Relaxed structures: Sb4STe5

In Sb4STe5, one Te atom in 15 (site 3 of 5) was replaced by Cl or Br. All runs used one cell of 30 atoms, in which the atoms and the lattice relaxed.

Sb4STe5 (P1), relaxed in PBE+D3(BJ) (VASP):
30
Lattice="7.2755 -4.2032 0.0366 -2.3771 4.1994 9.9052 -7.284 -8.4213 -0.0275" pbc="T T T"
Sb -1.2 -10.527 1.921
Sb -1.197 -6.319 1.918
Sb -1.194 -2.11 1.915
Sb -4.891 -8.422 1.971
Sb 2.388 -8.417 2.005
Sb 2.391 -4.209 2.002
Te -2.38 -8.42 3.664
Te -6.126 -6.315 3.706
Te 1.153 -6.31 3.74
Te -2.377 -4.212 3.661
Te 4.902 -4.207 3.695
Te 1.155 -2.102 3.737
Te -3.614 -6.322 6.157
Te -3.611 -2.114 6.154
Te 3.667 -2.109 6.188
S -7.192 -4.215 6.549
S 0.086 -4.21 6.582
S 0.089 -0.001 6.579
Sb -4.915 -4.218 7.846
Sb -1.085 -6.321 7.889
Sb 2.363 -4.213 7.88
Sb -1.082 -2.113 7.886
Sb 2.366 -0.004 7.877
Sb -1.079 2.095 7.883
Te -2.363 -8.423 9.788
Te -2.36 -4.215 9.785
Te -2.357 -0.006 9.782
Te -6.034 -2.115 9.888
Te 1.244 -2.11 9.921
Te 1.247 2.098 9.918

Cl substituting for Te (site 3 of 5) in Sb4STe5 (P1), 1 in 15, relaxed in PBE+D3(BJ) (VASP):
30
Lattice="7.2612 -4.1705 -0.0017 -2.3666 4.2655 9.7896 -7.3916 -8.567 -0.0572" pbc="T T T"
Te 3.567 -6.325 0.057
Te 3.64 -2.074 0.124
Sb -1.325 -10.626 1.817
Sb -4.939 -8.593 1.849
Sb 2.388 -8.357 1.848
Sb -1.258 -6.379 1.88
Sb -1.174 -2.127 1.915
Sb 2.352 -4.222 2.073
Cl -6.238 -6.43 3.366
Te -2.456 -8.519 3.587
Te -2.412 -4.253 3.611
Te 1.083 -6.364 3.695
Te 4.91 -4.18 3.663
Te 1.164 -2.061 3.726
Te -3.788 -6.364 5.983
Te -3.672 -2.126 6.064
Te 3.651 -2.052 6.074
S -7.291 -4.271 6.429
S 0.021 -4.155 6.475
S 0.071 0.092 6.47
Sb -1.204 -6.41 7.718
Sb -5.013 -4.253 7.7
Sb 2.35 0.084 7.66
Sb 2.305 -4.2 7.776
Sb -1.153 -2.186 7.777
Sb -1.098 2.082 7.751
Te -2.474 -8.473 9.621
Te -2.442 -4.226 9.624
Te -6.118 -2.138 9.731
Te -2.375 0.035 9.684

Br substituting for Te (site 3 of 5) in Sb4STe5 (P1), 1 in 15, relaxed in PBE+D3(BJ) (VASP):
30
Lattice="7.2613 -4.1678 0.0118 -2.3436 4.2715 9.8109 -7.4051 -8.5848 -0.075" pbc="T T T"
Te 3.568 -6.318 0.043
Te 3.621 -2.086 0.099
Sb -1.371 -10.642 1.786
Sb -4.952 -8.622 1.822
Sb 2.386 -8.349 1.842
Sb -1.265 -6.385 1.879
Sb -1.183 -2.131 1.906
Sb 2.341 -4.228 2.07
Br -6.235 -6.424 3.509
Te -2.478 -8.535 3.566
Te -2.417 -4.255 3.604
Te 1.083 -6.366 3.697
Te 4.896 -4.181 3.66
Te 1.158 -2.067 3.724
Te -3.734 -6.368 6.01
Te -3.658 -2.13 6.073
Te 3.657 -2.056 6.087
S -7.273 -4.271 6.447
S 0.035 -4.17 6.496
S 0.089 0.082 6.499
Sb -1.175 -6.407 7.748
Sb -4.993 -4.254 7.712
Sb 2.382 0.087 7.677
Sb 2.322 -4.201 7.795
Sb -1.134 -2.181 7.797
Sb -1.085 2.087 7.767
Te -2.469 -8.487 9.631
Te -2.426 -4.227 9.652
Te -2.362 0.034 9.695
Te -6.091 -2.144 9.752
